Relaxed structures: BN

Biaxial strain was applied to BN in the (0001) plane. Positive strain is tensile. The atoms and the rest of the lattice relaxed, so that the only stress is the imposed one.

BN (R3m), relaxed in LDA (GPAW):
{"group": "R3m", "cell": {"a": 2.488, "c": 9.506}, "sites": [["B", "3a", 0, 0, 0.0005], ["N", "3a", 0, 0, 0.6676]]}

BN (R3m), -1% biaxial strain in the (0001) plane, relaxed in r2SCAN+rVV10 (VASP):
{"group": "R3m", "cell": {"a": 2.477, "c": 9.673}, "sites": [["B", "3a", 0, 0, 0.0006], ["N", "3a", 0, 0, 0.6675]]}

BN (R3m), -1% biaxial strain in the (0001) plane, relaxed in rev-vdW-DF2 (Quantum ESPRESSO):
{"group": "R3m", "cell": {"a": 2.487, "c": 9.733}, "sites": [["B", "3a", 0, 0, 0.9998], ["N", "3a", 0, 0, 0.3327]]}

BN (R3m), -1% biaxial strain in the (0001) plane, relaxed in LDA (GPAW):
{"group": "R3m", "cell": {"a": 2.463, "c": 9.509}, "sites": [["B", "3a", 0, 0, 0.9998], ["N", "3a", 0, 0, 0.3327]]}

BN (R3m), +1% biaxial strain in the (0001) plane, relaxed in r2SCAN+rVV10 (VASP):
{"group": "R3m", "cell": {"a": 2.527, "c": 9.686}, "sites": [["B", "3a", 0, 0, 0.0005], ["N", "3a", 0, 0, 0.6676]]}

BN (R3m), +1% biaxial strain in the (0001) plane, relaxed in rev-vdW-DF2 (Quantum ESPRESSO):
{"group": "R3m", "cell": {"a": 2.537, "c": 9.736}, "sites": [["B", "3a", 0, 0, 0.9998], ["N", "3a", 0, 0, 0.3327]]}

BN (R3m), +1% biaxial strain in the (0001) plane, relaxed in LDA (GPAW):
{"group": "R3m", "cell": {"a": 2.513, "c": 9.5}, "sites": [["B", "3a", 0, 0, 0.9998], ["N", "3a", 0, 0, 0.3327]]}

BN (R3m), +2% biaxial strain in the (0001) plane, relaxed in r2SCAN+rVV10 (VASP):
{"group": "R3m", "cell": {"a": 2.552, "c": 9.688}, "sites": [["B", "3a", 0, 0, 0.0005], ["N", "3a", 0, 0, 0.6676]]}

BN (R3m), +2% biaxial strain in the (0001) plane, relaxed in rev-vdW-DF2 (Quantum ESPRESSO):
{"group": "R3m", "cell": {"a": 2.562, "c": 9.735}, "sites": [["B", "3a", 0, 0, 0.9998], ["N", "3a", 0, 0, 0.3327]]}

BN (R3m), +2% biaxial strain in the (0001) plane, relaxed in LDA (GPAW):
{"group": "R3m", "cell": {"a": 2.538, "c": 9.491}, "sites": [["B", "3a", 0, 0, 0.9999], ["N", "3a", 0, 0, 0.3326]]}

BN (R3m), +2% biaxial strain in the (0001) plane, other dimensions held, relaxed in r2SCAN+rVV10 (VASP):
{"group": "R3m", "cell": {"a": 2.552, "c": 9.68}, "sites": [["B", "3a", 0, 0, 0.0005], ["N", "3a", 0, 0, 0.6676]]}

BN (R3m), +2% biaxial strain in the (0001) plane, other dimensions held, relaxed in rev-vdW-DF2 (Quantum ESPRESSO):
{"group": "R3m", "cell": {"a": 2.562, "c": 9.735}, "sites": [["B", "3a", 0, 0, 0.9998], ["N", "3a", 0, 0, 0.3327]]}

BN (R3m), +2% biaxial strain in the (0001) plane, other dimensions held, relaxed in LDA (GPAW):
{"group": "R3m", "cell": {"a": 2.538, "c": 9.506}, "sites": [["B", "3a", 0, 0, 0.9998], ["N", "3a", 0, 0, 0.3327]]}
